Crystal record: ZnVO3 (R-3)

ZnVO3 was derived from ZnTiO3 (R-3) by rearranging the Ti and Zn atoms into a pattern of space group R-3, then replacing Ti by V.

How was it computed?
The geometry is from r2SCAN (VASP, 520 eV cutoff) under symmetry constraints. Values from PBEsol (Quantum ESPRESSO) and the machine-learned potential PET-OMat-S follow a separate relaxation.

Computing times, on virtual CPUs of a shared Intel Xeon server
Method | k-points | One run
r2SCAN (VASP) | 8×8×8 | not given
r2SCAN (GPAW) | 8×8×8 | 3.8 h on 8 CPUs
PBEsol (Quantum ESPRESSO) | 8×8×8 | not given
HSE06 (VASP) | 4×4×4 | not given
PET-OMat-S | n/a | under 1 s on 1 CPU
One run is the wall time to compute the 20-atom cell from scratch, at fixed geometry with those k-points, plus any analysis of its bands, orbitals and charges, which differs between methods.

r2SCAN tends to overstate a metal's moments. r2SCAN often misses the gap of magnetic compounds like this one. The density of states is a broadened average over interpolated bands, and can be 20% or more from the value at the Fermi level itself. The spins were started parallel, and another order may lie lower.

Where are the atoms?
Trigonal, R-3 (No. 148, hexagonal axes), with a = 5.031 Å, c = 27.564 Å
O 18f (0.0294, 0.3372, 0.1234), 18f (0.0451, 0.3619, 0.2922)
V 6c (0, 0, 0.4288), 6c (0, 0, 0.3251)
Zn 6c (0, 0, 0.0693), 6c (0, 0, 0.1775)

What does the calculation predict?
Property | r2SCAN | PBEsol | PET-OMat-S
Formation energy (eV/atom) | −2.214 | n/a | n/a
Spin moment per atom (μB) | 0.20 | 0.20 | n/a
Volume per atom (Å³) | 10.07 | 9.94 | 10.61
Bulk modulus (GPa) | n/a | n/a | 160
Density of states within 0.4 eV of E_F (states/eV per atom) | 0.39 | 0.52 | n/a

It has no band gap in r2SCAN, and the states at the Fermi level are mainly V d. PBEsol+DMFT in the program w2dynamics has no result, as it moved more charge than its fixed density allows.

What is known of its stability?
At 0 K, PET-OMat-S finds no imaginary vibration in a supercell of 80 atoms.